Relaxed structures: HfTiS2Se2

Sheets with different numbers of (100) layers were taken from layered HfTiS2Se2, stacked as in the bulk. Indices refer to the conventional cell of the ordered crystal (Cm). Each sheet stands free in vacuum, and its atoms and in-plane lattice relaxed.

HfTiS2Se2 (Cm), relaxed in r2SCAN+rVV10 (VASP):
{"group": "Cm", "cell": {"a": 13.451, "b": 3.59, "c": 6.212, "beta": 116.78}, "sites": [["Hf", "2a", 0.001, 0.5, 0.494], ["S", "2a", 0.1176, 0, 0.4413], ["S", "2a", 0.3853, 0, 0.0438], ["Se", "2a", 0.1289, 0.5, 0.9676], ["Se", "2a", 0.3686, 0.5, 0.5506], ["Ti", "2a", 0.4985, 0.5, 0.0027]]}

A sheet of HfTiS2Se2 (Cm), 1 layer, relaxed in PBE+D3(BJ) (VASP):
6
Lattice="6.1576 0 0 0 3.5564 0 0 0 16.1857" pbc="T T F"
Se 1.979 0 6.49
S 5.203 1.778 6.72
Ti 6.128 0 8.087
Hf 3.114 1.778 8.125
S 4.154 0 9.544
Se 0.973 1.778 9.688

A sheet of HfTiS2Se2 (Cm), 1 layer, relaxed in r2SCAN+rVV10 (VASP):
6
Lattice="6.2138 0 0 0 3.5914 0 0 0 16.1857" pbc="T T F"
Se 1.997 0 6.525
S 5.243 1.796 6.739
Ti 6.194 0 8.088
Hf 3.15 1.796 8.125
S 4.186 0 9.521
Se 0.979 1.796 9.657

A sheet of HfTiS2Se2 (Cm), 2 layers, relaxed in PBE+D3(BJ) (VASP):
12
Lattice="6.1465 0 0 0 3.5502 0 0 0 22.0231" pbc="T T F"
Se 1.969 0 6.462
S 5.206 1.775 6.703
Ti 6.109 0 8.094
Hf 3.11 1.775 8.082
S 4.139 0 9.52
Se 0.986 1.775 9.67
Se 4.986 1.775 12.362
S 2.048 0 12.565
Ti 2.978 1.775 13.929
Hf 6.117 0 13.997
S 1.014 1.775 15.408
Se 3.97 0 15.543

A sheet of HfTiS2Se2 (Cm), 2 layers, relaxed in r2SCAN+rVV10 (VASP):
12
Lattice="6.2118 0 0 0 3.592 0 0 0 22.0231" pbc="T T F"
Se 2.005 0 6.431
S 5.263 1.796 6.653
Ti 6.196 0 8.018
Hf 3.16 1.796 8.017
S 4.191 0 9.426
Se 1.002 1.796 9.57
Se 5.028 1.796 12.462
S 2.054 0 12.658
Ti 3.007 1.796 14.003
Hf 6.175 0 14.064
S 1.005 1.796 15.452
Se 4.001 0 15.582
